Relaxed structures: RbKAuSb

One point defect at a time was put into RbKAuSb: Rb-on-K antisite; Au-on-Sb antisite; Au vacancy. The perfect cell has 32 atoms. Its lattice was held, and the atoms relaxed.

A neutral Rb-on-K antisite in RbKAuSb (Ama2), 32-atom cell, relaxed in r2SCAN:
32
Lattice="-6.7841 -7.8804 0 6.7841 -7.8804 0 0 0 10.7855" pbc="T T T"
Rb -1.709 -6.532 0.014
Rb 5.101 -6.532 0.014
K -1.702 -10.486 1.736
K -1.69 -2.606 1.736
K 1.696 -13.169 1.779
K 1.696 -5.329 1.765
Au -6.744 -7.906 3.461
Au -3.432 -7.906 3.461
Au -0.021 -7.882 3.478
Au 3.413 -7.882 3.478
Sb 1.696 -2.11 3.461
Sb -1.652 -13.743 3.616
Sb 1.696 -9.905 3.574
Sb -1.74 -5.862 3.616
Rb 1.696 -13.146 5.4
Rb -1.69 -10.456 5.354
Rb 1.696 -5.326 5.363
Rb -1.702 -2.576 5.354
Rb -5.088 -9.205 7.071
K 1.696 -9.218 7.163
K -1.691 -6.496 7.196
K 5.083 -6.496 7.196
Au -3.35 -11.821 8.886
Au 0.019 -11.804 8.898
Au 3.373 -11.804 8.898
Au -0.042 -3.941 8.886
Sb -1.669 -9.761 8.958
Sb 5.061 -9.761 8.958
Sb -5.088 -5.974 9.006
Sb 1.696 -5.946 8.983
Rb -5.088 -9.256 10.706
Rb 1.696 -9.217 10.773

A neutral Rb-on-K antisite in RbKAuSb (Ama2), 32-atom cell, relaxed in PBEsol:
32
Lattice="-6.601 -7.8598 0 6.601 -7.8598 0 0 0 10.6911" pbc="T T T"
Rb 1.65 -9.161 0.005
Rb -1.662 -6.541 0.024
Rb 4.963 -6.541 0.024
K 1.65 -13.109 1.739
K -1.652 -10.481 1.705
K 1.65 -5.283 1.733
K -1.648 -2.621 1.705
Au -6.563 -7.878 3.436
Au -3.339 -7.878 3.436
Sb 1.65 -2.118 3.442
Sb 1.65 -9.911 3.542
Au -0.015 -7.863 3.455
Au 3.316 -7.863 3.455
Sb -1.616 -13.681 3.578
Sb -1.685 -5.822 3.578
Rb -1.645 -10.456 5.323
Rb 1.65 -5.28 5.329
Rb -1.656 -2.596 5.323
Rb 1.65 -13.092 5.364
Rb -4.951 -9.164 7.006
K 1.65 -9.167 7.079
K -1.646 -6.507 7.109
K 4.946 -6.507 7.109
Au -3.248 -11.793 8.812
Au 0.026 -11.775 8.825
Au 3.275 -11.775 8.825
Au -0.053 -3.933 8.812
Sb -1.617 -9.712 8.88
Sb 4.917 -9.712 8.88
Sb -4.951 -5.991 8.92
Sb 1.65 -5.948 8.902
Rb -4.951 -9.211 10.633

A neutral Au-on-Sb antisite in RbKAuSb (Ama2), 32-atom cell, relaxed in r2SCAN:
32
Lattice="-6.7841 -7.8804 0 6.7841 -7.8804 0 0 0 10.7855" pbc="T T T"
Rb -5.088 -9.366 0.006
K -1.59 -10.65 1.597
K -1.802 -2.77 1.597
K 1.696 -5.349 1.744
K 1.696 -13.282 1.992
Sb 1.696 -10.035 3.449
Au 0.051 -7.959 3.364
Au 3.341 -7.959 3.364
Au 1.696 -2.164 3.369
Sb -1.685 -5.996 3.583
Sb 5.077 -5.996 3.583
Au -6.423 -7.619 4.134
Au -3.753 -7.619 4.134
Rb -1.871 -10.375 5.165
Rb -1.521 -2.495 5.165
Rb 1.696 -5.213 5.297
Rb 1.696 -12.812 5.771
K 1.696 -9.115 7.009
K -5.088 -9.046 7.107
K -1.751 -6.506 7.126
K 5.143 -6.506 7.126
Sb -1.69 -9.787 8.815
Sb 5.082 -9.787 8.815
Au 0.01 -3.93 8.751
Au 3.382 -3.93 8.751
Sb 1.696 -5.974 8.911
Au -0.009 -11.837 8.956
Au -3.383 -3.957 8.956
Sb -5.088 -5.978 9.251
Rb 1.696 -9.246 10.677
Rb -1.649 -6.577 10.728
Rb 5.041 -6.577 10.728

A neutral Au-on-Sb antisite in RbKAuSb (Ama2), 32-atom cell, relaxed in PBEsol:
32
Lattice="-6.601 -7.8598 0 6.601 -7.8598 0 0 0 10.6911" pbc="T T T"
Rb -4.951 -9.275 0.034
K -1.585 -10.606 1.603
K -1.715 -2.746 1.603
K 1.65 -5.283 1.693
K 1.65 -13.224 1.925
Sb 1.65 -10.069 3.437
Au 0.119 -7.916 3.362
Au 3.181 -7.916 3.362
Au 1.65 -2.16 3.356
Sb -1.606 -5.961 3.551
Sb 4.906 -5.961 3.551
Au -6.284 -7.637 4.014
Au -3.617 -7.637 4.014
Rb -1.791 -10.375 5.158
Rb -1.509 -2.516 5.158
Rb 1.65 -5.159 5.277
Rb 1.65 -12.833 5.68
K 1.65 -9.1 6.935
K -4.951 -9.006 7.018
K -1.676 -6.512 7.057
K 4.977 -6.512 7.057
Au 0.043 -3.918 8.702
Au 3.258 -3.918 8.702
Sb -1.672 -9.738 8.761
Sb 4.973 -9.738 8.761
Sb 1.65 -6.012 8.832
Au -0.026 -11.799 8.864
Au -3.274 -3.94 8.864
Sb -4.951 -5.968 9.13
Rb 1.65 -9.216 10.611
Rb -1.604 -6.57 10.651
Rb 4.905 -6.57 10.651

A neutral Au vacancy in RbKAuSb (Ama2), 32-atom cell, relaxed in r2SCAN:
{"group": "P2", "cell": {"a": 10.398, "b": 10.785, "c": 10.398, "beta": 98.55}, "sites": [["Au", "1b", 0, 0.8225, 0.5], ["Au", "1c", 0.5, 0.8233, 0], ["Au", "1d", 0.5, 0.3207, 0.5], ["Au", "2e", 0.2474, 0.3218, 0.2482], ["Au", "2e", 0.2515, 0.8219, 0.7529], ["K", "2e", 0.04, 0.6639, 0.2166], ["K", "2e", 0.2102, 0.1647, 0.5401], ["K", "2e", 0.2857, 0.1632, 0.9601], ["K", "2e", 0.4603, 0.6641, 0.2881], ["Rb", "2e", 0.0392, 0.9962, 0.2161], ["Rb", "2e", 0.2133, 0.4985, 0.5417], ["Rb", "2e", 0.284, 0.4973, 0.9609], ["Rb", "2e", 0.4605, 0.9994, 0.2894], ["Sb", "2e", 0.0033, 0.3309, 0.7459], ["Sb", "2e", 0.2454, 0.8316, 0.0071], ["Sb", "2e", 0.2552, 0.8322, 0.4983], ["Sb", "2e", 0.4974, 0.3324, 0.7553]]}

A neutral Au vacancy in RbKAuSb (Ama2), 32-atom cell, relaxed in PBEsol:
{"group": "P2", "cell": {"a": 10.264, "b": 10.691, "c": 10.264, "beta": 99.95}, "sites": [["Au", "1b", 0, 0.8232, 0.5], ["Au", "1c", 0.5, 0.8233, 0], ["Au", "1d", 0.5, 0.3225, 0.5], ["Au", "2e", 0.2518, 0.8224, 0.7527], ["Au", "2e", 0.2521, 0.3226, 0.2535], ["K", "2e", 0.0422, 0.6625, 0.2152], ["K", "2e", 0.2082, 0.1629, 0.5432], ["K", "2e", 0.2866, 0.1618, 0.9599], ["K", "2e", 0.4591, 0.6615, 0.2903], ["Rb", "2e", 0.0411, 0.9973, 0.2145], ["Rb", "2e", 0.2102, 0.5005, 0.5452], ["Rb", "2e", 0.285, 0.4984, 0.9604], ["Rb", "2e", 0.459, 0.0007, 0.2912], ["Sb", "2e", 0.0012, 0.3306, 0.744], ["Sb", "2e", 0.2439, 0.8315, 0.0084], ["Sb", "2e", 0.2567, 0.8322, 0.4966], ["Sb", "2e", 0.4924, 0.3321, 0.7566]]}

A neutral Au vacancy in RbKAuSb (Ama2), 32-atom cell, relaxed in r2SCAN+D3(BJ):
{"group": "P2", "cell": {"a": 10.293, "b": 10.646, "c": 10.293, "beta": 99.8}, "sites": [["Au", "1b", 0, 0.8225, 0.5], ["Au", "1c", 0.5, 0.8228, 0], ["Au", "1d", 0.5, 0.3219, 0.5], ["Au", "2e", 0.2506, 0.3218, 0.2507], ["Au", "2e", 0.2519, 0.822, 0.7528], ["K", "2e", 0.0417, 0.6635, 0.2146], ["K", "2e", 0.2086, 0.1634, 0.5431], ["K", "2e", 0.2859, 0.163, 0.9601], ["K", "2e", 0.459, 0.6623, 0.2904], ["Rb", "2e", 0.0406, 0.997, 0.2143], ["Rb", "2e", 0.2103, 0.4998, 0.5445], ["Rb", "2e", 0.2843, 0.4978, 0.961], ["Rb", "2e", 0.459, 0.0003, 0.2909], ["Sb", "2e", 0.0025, 0.331, 0.7457], ["Sb", "2e", 0.2435, 0.8316, 0.0087], ["Sb", "2e", 0.2571, 0.8322, 0.4963], ["Sb", "2e", 0.4927, 0.3322, 0.757]]}
